Relaxed structures: TaMoCN

The amount of B in TaMoCN was varied, by putting it in place of one C atom in cells of 32 and 16 atoms. In each cell the atoms and the lattice relaxed.

B substituting for C in TaMoCN (P-6m2), 12.5% B, relaxed in r2SCAN (VASP):
{"group": "P3m1", "cell": {"a": 5.896, "c": 11.507}, "sites": [["B", "1c", "2/3", "1/3", 0.1343], ["C", "1c", "2/3", "1/3", 0.8664], ["C", "3d", 0.1654, 0.3307, 0.8688], ["C", "3d", 0.166, 0.332, 0.1305], ["Mo", "1a", 0, 0, 0.249], ["Mo", "1a", 0, 0, 0.7487], ["Mo", "3d", 0.0109, 0.5055, 0.2505], ["Mo", "3d", 0.012, 0.506, 0.7508], ["N", "1b", "1/3", "2/3", 0.3828], ["N", "1b", "1/3", "2/3", 0.6199], ["N", "3d", 0.3329, 0.1665, 0.6214], ["N", "3d", 0.3335, 0.1667, 0.3791], ["Ta", "1a", 0, 0, 0.4999], ["Ta", "1a", 0, 0, 0.9997], ["Ta", "3d", 0.0001, 0.5, 0.9982], ["Ta", "3d", 0.5008, 0.0017, 0.5006]]}

B substituting for C in TaMoCN (P-6m2), 12.5% B, relaxed in PBEsol (VASP):
{"group": "P3m1", "cell": {"a": 5.85, "c": 11.462}, "sites": [["B", "1c", "2/3", "1/3", 0.1333], ["C", "1c", "2/3", "1/3", 0.8685], ["C", "3d", 0.1658, 0.3315, 0.8685], ["C", "3d", 0.1662, 0.3324, 0.1304], ["Mo", "1a", 0, 0, 0.2491], ["Mo", "1a", 0, 0, 0.7491], ["Mo", "3d", 0.002, 0.501, 0.75], ["Mo", "3d", 0.008, 0.504, 0.2513], ["N", "1b", "1/3", "2/3", 0.3819], ["N", "1b", "1/3", "2/3", 0.6215], ["N", "3d", 0.3332, 0.1666, 0.6214], ["N", "3d", 0.3337, 0.1669, 0.3786], ["Ta", "1a", 0, 0, 0.4998], ["Ta", "1a", 0, 0, 0.9994], ["Ta", "3d", 0.0019, 0.501, 0.9984], ["Ta", "3d", 0.5004, 0.0007, 0.5006]]}

B substituting for C in TaMoCN (P-6m2), 25% B, relaxed in r2SCAN (VASP):
16
Lattice="2.9504 0 0 -1.4752 2.5552 0 0 0 23.1052" pbc="T T T"
B 0 0 1.533
Mo 1.475 0.852 2.952
N 0 1.703 4.441
Ta 1.475 0.852 5.833
N 0 1.703 7.216
Mo 1.475 0.852 8.707
C 0 0 10.065
Ta 1.475 0.852 11.562
C 0 0 13.063
Mo 1.475 0.852 14.421
N 0 1.703 15.905
Ta 1.475 0.852 17.295
N 0 1.703 18.678
Mo 1.475 0.852 20.173
C 0 0 21.53
Ta 1.475 0.852 23.019

B substituting for C in TaMoCN (P-6m2), 25% B, relaxed in PBEsol (VASP):
16
Lattice="2.9263 0 0 -1.4631 2.5342 0 0 0 23.0432" pbc="T T T"
B 0 0 1.522
Mo 1.463 0.845 2.973
N 0 1.689 4.426
Ta 1.463 0.845 5.828
N 0 1.689 7.208
Mo 1.463 0.845 8.684
C 0 0 10.044
Ta 1.463 0.845 11.534
C 0 0 13.026
Mo 1.463 0.845 14.386
N 0 1.689 15.853
Ta 1.463 0.845 17.242
N 0 1.689 18.627
Mo 1.463 0.845 20.103
C 0 0 21.468
Ta 1.463 0.845 22.943
